Relaxed structures: AlBrI2

One point defect at a time was put into AlBrI2: Br vacancy; I-on-Br antisite. The perfect cell has 36 atoms. Its lattice was held, and the atoms relaxed.

AlBrI2 (Cm), relaxed in HSE06+D3 (VASP):
{"group": "Cm", "cell": {"a": 14.201, "b": 4.08, "c": 6.197, "beta": 114.93}, "sites": [["Al", "2a", 0.4996, 0.5, 0.9973], ["Br", "2a", 0.3491, 0.5, 0.0359], ["I", "2a", 0.1636, 0, 0.3606], ["I", "2a", 0.499, 0, 0.7193]]}

AlBrI2 (Cm), relaxed in rVV10 (our DFT code):
{"group": "Cm", "cell": {"a": 13.571, "b": 4.098, "c": 5.923, "beta": 114.74}, "sites": [["Al", "2a", 0.4988, 0.5, 0.9944], ["Br", "2a", 0.3396, 0.5, 0.0394], ["I", "2a", 0.0004, 0.5, 0.6992], ["I", "2a", 0.1724, 0, 0.38]]}

AlBrI2 (Cm), relaxed in LDA (CP2K):
{"group": "Cm", "cell": {"a": 13.344, "b": 3.999, "c": 5.833, "beta": 114.74}, "sites": [["Al", "2a", 0.4992, 0.5, 0.9939], ["Br", "2a", 0.3396, 0.5, 0.0381], ["I", "2a", 0.0011, 0.5, 0.6991], ["I", "2a", 0.1713, 0, 0.382]]}

A neutral Br vacancy in AlBrI2 (Cm), 36-atom cell, spin-polarized, relaxed in HSE06+D3 (VASP):
35
Lattice="0 12.2414 0 -11.6301 0 -5.5339 -9.6706 6.1207 5.692" pbc="T T T"
I -12.358 2.047 -3.999
I -12.37 6.121 -3.984
I -12.358 10.195 -3.999
I -8.537 2.024 -1.906
I -15.652 4.088 -1.908
I -8.542 6.121 -1.931
I -15.652 8.154 -1.908
I -8.537 10.217 -1.906
I -15.275 12.241 -1.91
Br -4.863 2.043 -0.173
Br -12.02 3.92 -0.158
Br -4.881 6.121 -0.182
Br -12.02 8.322 -0.158
Br -4.863 10.198 -0.173
Br -19.064 6.121 -0.053
Br -19.078 10.217 -0.087
Br -19.078 14.266 -0.087
Al -7.114 6.121 0.077
Al -14.257 8.202 0.125
Al -7.094 10.204 0.093
Al -7.094 14.279 0.093
Al -14.257 16.281 0.125
Al -14.016 12.241 0.254
I -7.797 4.082 1.655
I -14.85 6.121 1.682
I -7.797 8.16 1.655
I -15 10.154 1.737
I -7.742 12.241 1.688
I -15 14.329 1.737
I -11.047 6.121 3.629
I -11.084 10.2 3.641
I -11.084 14.283 3.641
Al -9.672 6.121 5.673
Al -9.683 10.211 5.671
Al -9.683 14.272 5.671

A neutral Br vacancy in AlBrI2 (Cm), 36-atom cell, spin-polarized, relaxed in rVV10 (our DFT code):
35
Lattice="0 12.2933 0 -11.1234 0 -5.3147 -9.2333 6.1467 5.4327" pbc="T T T"
Al -11.113 4.11 -5.3
Al -11.113 8.183 -5.3
I -11.883 2.051 -3.729
I -11.87 6.147 -3.7
I -11.883 10.242 -3.729
I -8.233 2.033 -1.961
I -14.993 4.102 -1.961
I -8.213 6.147 -1.987
I -14.993 8.191 -1.961
I -8.233 10.26 -1.961
I -14.842 12.293 -1.959
Br -4.515 2.049 -0.192
Br -11.329 4.015 -0.159
Br -4.518 6.147 -0.19
Br -11.329 8.278 -0.159
Br -4.515 10.245 -0.192
Br -18.089 6.147 -0.114
Br -18.076 10.253 -0.116
Br -18.076 14.334 -0.116
Al -6.788 6.147 0.069
Al -13.605 8.22 0.124
Al -6.782 10.246 0.08
Al -13.383 12.293 0.137
Al -6.782 14.341 0.08
Al -13.605 16.367 0.124
I -7.526 4.099 1.666
I -14.304 6.147 1.7
I -7.526 8.194 1.666
I -14.347 10.216 1.731
I -7.479 12.293 1.697
I -14.347 14.37 1.731
I -10.647 6.147 3.363
I -10.653 10.242 3.39
I -10.653 14.345 3.39
Al -9.238 6.147 5.43

A neutral Br vacancy in AlBrI2 (Cm), 36-atom cell, spin-polarized, relaxed in r2SCAN+D3(BJ) (our DFT code):
35
Lattice="0 12.2045 0 -11.3007 0 -5.3763 -9.3921 6.1022 5.5203" pbc="T T T"
I -12.035 2.038 -3.828
I -12.038 6.102 -3.805
I -12.035 10.166 -3.828
I -8.324 2.019 -1.921
I -15.22 4.072 -1.918
I -8.335 6.102 -1.943
I -15.22 8.133 -1.918
I -8.324 10.185 -1.921
I -14.987 12.204 -1.904
Br -4.651 2.037 -0.18
Br -4.672 6.102 -0.191
Br -4.651 10.168 -0.18
Br -11.598 3.958 -0.145
Br -18.455 6.102 -0.084
Br -11.598 8.247 -0.145
Br -18.453 10.182 -0.093
Br -18.453 14.227 -0.093
Al -6.91 6.102 0.074
Al -13.841 8.168 0.133
Al -6.887 10.173 0.09
Al -6.887 14.236 0.09
Al -13.841 16.241 0.133
Al -13.623 12.204 0.201
I -7.609 4.069 1.65
I -14.494 6.102 1.684
I -7.609 8.136 1.65
I -14.576 10.14 1.727
I -7.551 12.204 1.683
I -14.576 14.269 1.727
I -10.783 6.102 3.466
I -10.798 10.169 3.485
I -10.798 14.24 3.485
Al -9.396 6.102 5.508
Al -9.392 10.182 5.518
Al -9.392 14.227 5.518

A neutral Br vacancy in AlBrI2 (Cm), 36-atom cell, spin-polarized, relaxed in LDA (CP2K):
35
Lattice="0 11.9971 0 -10.9351 0 -5.2305 -9.0804 5.9986 5.3539" pbc="T T T"
Al -10.94 4.012 -5.223
Al -10.94 7.985 -5.223
I -11.705 2.006 -3.68
I -11.705 9.991 -3.68
I -11.69 5.999 -3.649
I -8.076 5.999 -1.96
I -8.057 1.985 -1.943
I -14.734 4.003 -1.934
I -14.734 7.994 -1.934
I -8.057 10.012 -1.943
I -14.506 11.997 -1.908
Br -4.429 2.003 -0.177
Br -11.15 3.883 -0.151
Br -4.456 5.999 -0.188
Br -11.15 8.114 -0.151
Br -4.429 9.994 -0.177
Br -17.788 5.999 -0.086
Br -17.784 10.008 -0.109
Br -17.784 13.986 -0.109
Al -0.011 11.997 -0.001
Al -6.691 5.999 0.071
Al -13.391 8.031 0.129
Al -6.662 10 0.085
Al -6.662 13.995 0.085
Al -13.391 15.963 0.129
Al -13.139 11.997 0.202
I -7.41 3.997 1.643
I -7.41 8 1.643
I -14.051 5.999 1.682
I -14.147 9.968 1.718
I -7.334 11.997 1.682
I -14.147 14.026 1.718
I -10.438 5.999 3.296
I -10.468 9.994 3.324
I -10.468 14.001 3.324

A neutral I-on-Br antisite in AlBrI2 (Cm), 36-atom cell, relaxed in HSE06+D3 (VASP):
36
Lattice="0 12.2414 0 -11.6301 0 -5.5339 -9.6706 6.1207 5.692" pbc="T T T"
Al -11.641 4.081 -5.523
Al -11.641 8.161 -5.523
Al -11.633 12.241 -5.516
I -12.346 2.043 -3.955
I -12.351 6.121 -3.957
I -12.346 10.199 -3.955
I -8.453 2.047 -1.97
I -8.527 6.121 -1.954
I -8.453 10.195 -1.97
I -15.596 4.08 -1.916
I -15.596 8.162 -1.916
I -15.66 12.241 -1.902
Br -4.837 2.045 -0.151
Br -4.878 6.121 -0.187
Br -4.837 10.197 -0.151
I -11.789 12.241 -0.169
Br -11.982 4.114 -0.089
Br -11.982 8.127 -0.089
Br -19.074 10.201 -0.06
Br -19.074 14.282 -0.06
Br -19.065 6.121 -0.046
Al -7.074 2.044 0.073
Al -7.113 6.121 0.064
Al -14.22 8.155 0.129
Al -7.074 10.197 0.073
Al -14.242 12.241 0.116
Al -14.22 16.328 0.129
I -7.803 4.078 1.637
I -7.803 8.164 1.637
I -7.782 12.241 1.636
I -14.947 6.121 1.693
I -14.939 10.196 1.689
I -14.939 14.287 1.689
I -11.056 6.121 3.67
I -11.071 10.201 3.669
I -11.071 14.282 3.669

A neutral I-on-Br antisite in AlBrI2 (Cm), 36-atom cell, relaxed in rVV10 (our DFT code):
36
Lattice="0 12.2933 0 -11.1234 0 -5.3147 -9.2333 6.1467 5.4327" pbc="T T T"
Al -11.132 4.098 -5.287
Al -11.132 8.196 -5.287
Al -11.12 12.293 -5.28
I -11.867 2.052 -3.693
I -11.876 6.147 -3.696
I -11.867 10.242 -3.693
I -8.156 2.06 -2.006
I -14.98 4.098 -1.958
I -8.215 6.147 -1.989
I -14.98 8.196 -1.958
I -8.156 10.233 -2.006
I -15.041 12.293 -1.958
Br -4.489 2.055 -0.18
Br -4.522 6.147 -0.195
Br -4.489 10.239 -0.18
I -11.15 12.293 -0.186
Br -11.308 4.123 -0.136
Br -18.081 6.147 -0.097
Br -11.308 8.17 -0.136
Br -18.094 10.244 -0.108
Br -18.094 14.343 -0.108
Al -6.791 6.147 0.069
Al -13.58 8.194 0.115
Al -6.759 10.239 0.071
Al -13.635 12.293 0.111
Al -6.759 14.348 0.071
Al -13.58 16.393 0.115
I -7.526 4.094 1.661
I -14.324 6.147 1.706
I -7.526 8.199 1.661
I -14.351 10.233 1.706
I -7.497 12.293 1.662
I -14.351 14.353 1.706
I -10.633 6.147 3.396
I -10.648 10.245 3.392
I -10.648 14.342 3.392

A neutral I-on-Br antisite in AlBrI2 (Cm), 36-atom cell, relaxed in r2SCAN+D3(BJ) (our DFT code):
36
Lattice="0 12.2045 0 -11.3007 0 -5.3763 -9.3921 6.1022 5.5203" pbc="T T T"
Al -11.309 4.068 -5.355
Al -11.309 8.136 -5.355
Al -11.299 12.204 -5.349
I -12.024 2.037 -3.787
I -12.031 6.102 -3.789
I -12.024 10.168 -3.787
I -8.254 2.042 -1.974
I -8.316 6.102 -1.958
I -8.254 10.162 -1.974
I -15.19 4.067 -1.918
I -15.19 8.137 -1.918
I -15.253 12.204 -1.912
Br -4.633 2.039 -0.164
Br -4.668 6.102 -0.187
Br -4.633 10.166 -0.164
I -11.396 12.204 -0.169
Br -11.567 4.098 -0.11
Br -18.45 6.102 -0.066
Br -11.567 8.107 -0.11
Br -18.462 10.171 -0.078
Br -18.462 14.238 -0.078
Al -6.906 6.102 0.07
Al -13.807 8.133 0.128
Al -6.872 10.166 0.075
Al -13.851 12.204 0.121
Al -6.872 14.243 0.075
Al -13.807 16.276 0.128
I -7.615 4.065 1.639
I -7.615 8.139 1.639
I -7.592 12.204 1.638
I -14.534 6.102 1.693
I -14.549 10.161 1.692
I -14.549 14.247 1.692
I -10.777 6.102 3.505
I -10.792 10.17 3.503
I -10.792 14.239 3.503

A neutral I-on-Br antisite in AlBrI2 (Cm), 36-atom cell, relaxed in LDA (CP2K):
36
Lattice="0 11.9971 0 -10.9351 0 -5.2305 -9.0804 5.9986 5.3539" pbc="T T T"
Al -10.951 3.999 -5.203
Al -10.951 7.999 -5.203
Al -10.937 11.997 -5.193
I -11.676 2.002 -3.632
I -11.686 5.999 -3.637
I -11.676 9.995 -3.632
I -8.006 2.008 -1.975
I -8.058 5.999 -1.965
I -8.006 9.989 -1.975
I -14.707 3.999 -1.935
I -14.707 7.998 -1.935
I -14.778 11.997 -1.935
Br -4.415 2.006 -0.168
Br -4.448 5.999 -0.184
Br -4.415 9.992 -0.168
I -10.966 11.997 -0.191
Br -11.121 4.028 -0.117
Br -17.78 5.999 -0.08
Br -11.121 7.969 -0.117
Br -17.794 9.997 -0.094
Br -17.794 13.997 -0.094
Al -6.682 5.999 0.074
Al -13.359 7.995 0.122
Al -6.65 9.991 0.079
Al -13.411 11.997 0.11
Al -6.65 14.003 0.079
Al -13.359 15.999 0.122
I -7.407 3.997 1.643
I -7.407 8 1.643
I -7.383 11.997 1.643
I -14.101 5.999 1.686
I -14.121 9.988 1.683
I -14.121 14.006 1.683
I -10.436 5.999 3.337
I -10.451 9.999 3.331
I -10.451 13.996 3.331
